Relaxed structures: Ga2Al3As4Sb

One point defect at a time was put into Ga2Al3As4Sb: Al vacancy (site 3 of 3); H interstitial. The perfect cell has 30 atoms. Its lattice was held, and the atoms relaxed.

A neutral Al vacancy (site 3 of 3) in Ga2Al3As4Sb (Imm2), 30-atom cell, spin-polarized, relaxed in r2SCAN:
29
Lattice="4.0867 -4.0852 0 4.0867 8.1703 0 -2.0433 2.0426 14.3943" pbc="T T T"
Al 0.013 0.034 0.147
Al 4.074 4.051 0.147
Al 4.087 0 0.198
As 4.087 6.128 1.474
As 4.128 -2.048 1.555
As 4.046 2.048 1.555
Al 2.06 -2.033 2.858
Al 6.113 2.033 2.858
As 2.035 0.032 4.203
As 2.052 4.053 4.203
As 6.13 4.085 4.266
Ga 0.021 0.017 5.607
Ga 4.087 0 5.56
Ga 4.066 4.068 5.607
As -0.006 2.05 7.037
As 4.093 2.035 7.037
As 4.087 6.128 7.039
Al 2.044 -2.043 8.426
Al 2.043 2.043 8.421
Al 2.042 6.128 8.426
Sb 2.041 -0.001 10.089
Sb 2.046 4.086 10.089
Sb 2.043 8.17 10.09
Ga 0 0.003 11.729
Ga 0 4.085 11.732
Ga 4.087 4.082 11.729
As 0.009 2.04 13.124
As 4.077 2.046 13.124
As 4.087 6.128 13.118

A neutral Al vacancy (site 3 of 3) in Ga2Al3As4Sb (Imm2), 30-atom cell, spin-polarized, relaxed in PBEsol (doubtful):
29
Lattice="4.0828 -4.0808 0 4.0828 8.1616 0 -2.0414 2.0404 14.3616" pbc="T T T"
Al 4.083 0 0.243
Al 0.018 0.052 0.177
Al 4.065 4.029 0.177
As 4.083 6.121 1.478
As 4.191 -2.042 1.623
As 3.974 2.042 1.623
Al 2.069 -2.016 2.867
Al 6.097 2.016 2.867
As 2.039 0.119 4.109
As 2.044 3.962 4.109
As 6.124 4.081 4.267
Ga 4.083 0 5.49
Ga 0.055 0.015 5.561
Ga 4.027 4.066 5.561
As -0.005 2.05 6.998
As 4.088 2.031 6.998
As 4.083 6.121 7.003
Al 2.041 2.04 8.39
Al 2.04 6.125 8.391
Al 6.126 6.118 8.391
Sb 2.038 -0.005 10.07
Sb 2.044 4.085 10.07
Sb 2.041 8.162 10.071
Ga 0 4.081 11.72
Ga 4.085 4.083 11.716
Ga 4.081 8.16 11.716
As 0.013 2.034 13.109
As 4.07 2.047 13.109
As 4.083 6.121 13.109

A neutral H interstitial in Ga2Al3As4Sb (Imm2), 30-atom cell, relaxed in r2SCAN:
31
Lattice="4.0867 -4.0852 0 4.0867 8.1703 0 -2.0433 2.0426 14.3943" pbc="T T T"
Al 0 0 0.133
Al 4.11 -0.005 0.109
Al 4.063 4.09 0.109
As 4.1 -2.039 1.508
As 4.087 2.043 1.489
As 4.073 6.124 1.508
Al 2.043 -2.043 2.883
Al 2.059 2.019 2.896
Al 6.114 2.067 2.896
As 2.043 4.085 4.231
As 2.02 -0.027 4.289
As 6.153 4.113 4.289
Ga 4.099 -0.099 5.622
Ga 4.074 4.184 5.622
Ga 0 0 5.75
As 4.087 2.043 6.831
As 0.101 2.046 7.159
As 3.986 6.125 7.159
Al 2.043 -2.043 8.406
Al 2.341 2.023 8.548
Al 1.746 6.147 8.548
H 4.087 2.043 9.465
Sb 2.025 -0.051 10.114
Sb 2.043 4.085 10.144
Sb 2.062 8.222 10.114
Ga 0 0 11.738
Ga -0.023 4.036 11.729
Ga 4.11 4.134 11.729
As 4.087 2.043 13.08
As 0.004 2.025 13.15
As 4.083 6.145 13.15

A neutral H interstitial in Ga2Al3As4Sb (Imm2), 30-atom cell, relaxed in PBEsol:
31
Lattice="4.0828 -4.0808 0 4.0828 8.1616 0 -2.0414 2.0404 14.3616" pbc="T T T"
Al 0 0 0.13
Al 4.111 -0.006 0.104
Al 4.054 4.087 0.104
As 4.1 -2.037 1.504
As 4.083 2.04 1.48
As 4.066 6.118 1.504
Al 2.041 -2.04 2.874
Al 2.061 2.011 2.892
Al 6.104 2.069 2.892
As 2.041 4.081 4.221
As 2.016 -0.031 4.289
As 6.15 4.112 4.289
Ga 4.098 -0.112 5.608
Ga 4.068 4.193 5.608
Ga 0 0 5.745
As 4.083 2.04 6.797
As 0.121 2.04 7.154
As 3.962 6.121 7.154
Al 2.041 -2.04 8.364
Al 2.36 2.018 8.534
Al 1.723 6.144 8.534
H 4.083 2.04 9.495
Sb 2.022 -0.062 10.089
Sb 2.041 4.081 10.115
Sb 2.06 8.223 10.089
Ga 0 0 11.709
Ga -0.022 4.032 11.694
Ga 4.105 4.129 11.694
As 4.083 2.04 13.036
As 0.006 2.023 13.114
As 4.077 6.139 13.114
